Monoclinic Au2Ag2Ga from first principles

The starting structure is a calculated one from the Alexandria database (agm005831170).

Method
We optimised the atoms and lattice with plane-wave r2SCAN in VASP, keeping the symmetry. For comparison we relaxed it with PBEsol (Quantum ESPRESSO), the machine-learned potential SevenNet-l3i5 and SG4 (VASP).

Computing times, on virtual CPUs of a shared AMD EPYC server
Method | k-points | One run
r2SCAN (VASP) | 7×7×5 | not given
PBEsol (Quantum ESPRESSO) | 7×7×5 | 3 min on 16 CPUs
SG4 (VASP) | 7×7×5 | not given
SevenNet-l3i5 | n/a | under 1 s on 1 CPU
One run is the wall time to compute the 10-atom cell from scratch, at fixed geometry with those k-points, plus any analysis of its bands, orbitals and charges, which differs between methods.

SG4 is a GGA for solids, built on the semiclassical atom's expansion to fourth order. The density of states is a broadened average over interpolated bands, and can be 20% or more from the value at the Fermi level itself.

Structure
data_Au2Ag2Ga
_symmetry_space_group_name_H-M 'C2/c'
_symmetry_Int_Tables_number 15
_cell_length_a 10.156
_cell_length_b 5.191
_cell_length_c 7.076
_cell_angle_alpha 90
_cell_angle_beta 112.63
_cell_angle_gamma 90
loop_
_atom_site_label
_atom_site_fract_x
_atom_site_fract_y
_atom_site_fract_z
Ga1 0 0.6571 0.25
Ag1 0.1068 0.1311 0.4547
Au1 0.1779 0.3666 0.1414

Stability
At 0 K, SevenNet-l3i5 finds almost no stiffness against one strain.

Properties
Method | Formation energy (eV/atom) | Volume per atom (Å³) | Density of states at E_F (states/eV per atom)
r2SCAN | −0.076 | 17.22 | 0.27
PBEsol | −0.103 | 16.57 | 0.32
SevenNet-l3i5 | −0.087 | 17.84 | n/a
SG4 | −0.111 | 16.52 | 0.32

It has no band gap in r2SCAN.